NdV6Ge5Si (Cmcm)

The starting structure is that of DyFe6Ge6 (Cmcm), with Dy replaced by Nd, Fe replaced by V, and the Ge on one of its sites replaced by Si.

VASP relaxed the atoms and the lattice in PBE, with PBE PAW potentials (Si, V_pv, Ge_d, Nd_3), a 520 eV cutoff, Gaussian smearing of 0.1 eV and 4×4×5 k-points along the computed cell's own vectors. The spins are collinear and spin–orbit coupling is left out, so no moment has an orbital part. An atom's moment is the part within a sphere round it, so the atoms' moments needn't add up to the cell's.

Computing times, on virtual CPUs of a shared Intel Xeon server
Method | k-points | Work | Runs | Total CPU time
PBE (VASP) | 4×4×5 | 1 cell of 26 atoms, relaxed | 4 | 8.7 h
A total includes any relaxation, mostly from another method's geometry, and further runs for band edges, spin states, other properties or references, whose cells and meshes can differ.

The 4f electrons of Nd are frozen in the core, as in Nd³⁺, so no computed moment includes theirs. By Hund's rules the free ion has 3.27 μB, from spin and orbit together, and a crystal's field can lower that. The PBE formation energy is against the pure elements, each relaxed by the same method, and has no fitted corrections. In a test on known compounds, such values lay typically 0.05 eV per atom from measured enthalpies, and over 0.18 in one case of ten. It doesn't show whether the crystal is stable against other compounds.

Property | Method and value
Net spin moment of the 26-atom cell, without the 4f electrons of Nd | PBE gives 0.00 μB
Formation energy | PBE gives −0.412 eV/atom
Volume | PBE gives 15.71 Å³ per atom

In PBE the state given has no atom with a moment of 0.1 μB or more, and no gap or one of under 0.1 eV. Its spins started with sizes of 2.5 μB on V. The crystal was first relaxed from a start with parallel spins, and two other patterns of signs were then tried at that geometry. Both ended with much the same moments as the first. An order that wasn't tried may lie lower. The relaxation kept the symmetry of the atoms and their starting spins. Any distortions of under 0.02 Å were then averaged out.

The crystal is orthorhombic (Cmcm). Its 26-atom cell in extended XYZ format, in Å:
26
Lattice="4.2402 -9.1272 0 4.2402 9.1272 0 0 0 5.2761" pbc="T T T"
Si 4.24 0.713 3.957
Si 4.24 -0.713 1.319
V 2.12 -4.564 2.638
V 2.12 4.564 2.638
V 2.12 -4.564 0
V 2.12 4.564 0
V 6.315 0 2.638
V 6.315 0 0
V 2.165 0 2.638
V 2.165 0 0
V 6.324 2.265 3.957
V 6.324 -2.265 1.319
V 2.157 -2.265 1.319
V 2.157 2.265 3.957
Ge 4.24 -8.366 3.957
Ge 4.24 8.366 1.319
Ge 4.24 -5.293 3.957
Ge 4.24 5.293 1.319
Ge 4.24 3.73 3.957
Ge 4.24 -3.73 1.319
Ge 5.541 2.268 1.319
Ge 5.541 -2.268 3.957
Ge 2.939 -2.268 3.957
Ge 2.939 2.268 1.319
Nd 4.24 -6.81 1.319
Nd 4.24 6.81 3.957

Spin moments in μB, without the 4f electrons of Nd, in the same order of atoms:
PBE: 0.00 0.00 0.00 0.00 0.00 0.00 0.00 0.00 0.00 0.00 0.00 0.00 0.00 0.00 0.00 0.00 0.00 0.00 0.00 0.00 0.00 0.00 0.00 0.00 0.00 0.00